Relaxed structures: Ga2TeSe

Films of Ga2TeSe with (11-20) faces were cut to different thicknesses. Each has the bulk's composition, and bare surfaces. Indices refer to the conventional cell of the ordered crystal (R-3m). On the cubic axes of the simpler crystal in which Se and Te aren't told apart, (11-20) is of the type {110}. The in-plane lattice was held at the bulk's, and all atoms relaxed.

The (11-20) surface of Ga2TeSe (R-3m), 4.0 Å film, relaxed in PBEsol (GPAW):
8
Lattice="6.8953 -0.0002 0 -2.2793 6.4774 0 0 0 14.9822" pbc="T T F"
Te -1.14 3.239 6.08
Se 3.448 0 6.361
Ga 1.177 1.634 7.006
Ga 3.439 4.843 7.006
Ga 4.579 1.604 7.977
Ga 0.037 4.873 7.977
Se 2.308 3.239 8.621
Te 0 0 8.902

The (11-20) surface of Ga2TeSe (R-3m), 5.9 Å film, relaxed in PBEsol (GPAW):
12
Lattice="6.8953 -0.0002 0 -2.2793 6.4774 0 0 0 16.9644" pbc="T T F"
Te -1.14 3.239 6.451
Ga 1.299 1.658 6.604
Ga 3.317 4.819 6.604
Se 3.448 0 6.659
Te 0 0 8.482
Ga 4.551 1.603 8.482
Se 2.308 3.239 8.482
Ga 0.065 4.874 8.482
Se 3.448 0 10.305
Ga 1.299 1.658 10.36
Ga 3.317 4.819 10.36
Te -1.14 3.239 10.514

The (11-20) surface of Ga2TeSe (R-3m), 7.9 Å film, relaxed in PBEsol (GPAW):
16
Lattice="6.8953 -0.0002 0 -2.2793 6.4774 0 0 0 18.9466" pbc="T T F"
Te -1.14 3.239 6.01
Se 3.448 0 6.352
Ga 1.222 1.654 6.75
Ga 3.394 4.824 6.75
Ga 4.552 1.671 7.98
Ga 0.064 4.807 7.98
Se 2.308 3.239 8.487
Te 0 0 8.583
Te -1.14 3.239 10.364
Se 3.448 0 10.459
Ga 1.204 1.568 10.967
Ga 3.412 4.909 10.967
Ga 4.533 1.585 12.196
Ga 0.083 4.892 12.196
Se 2.308 3.239 12.595
Te 0 0 12.937
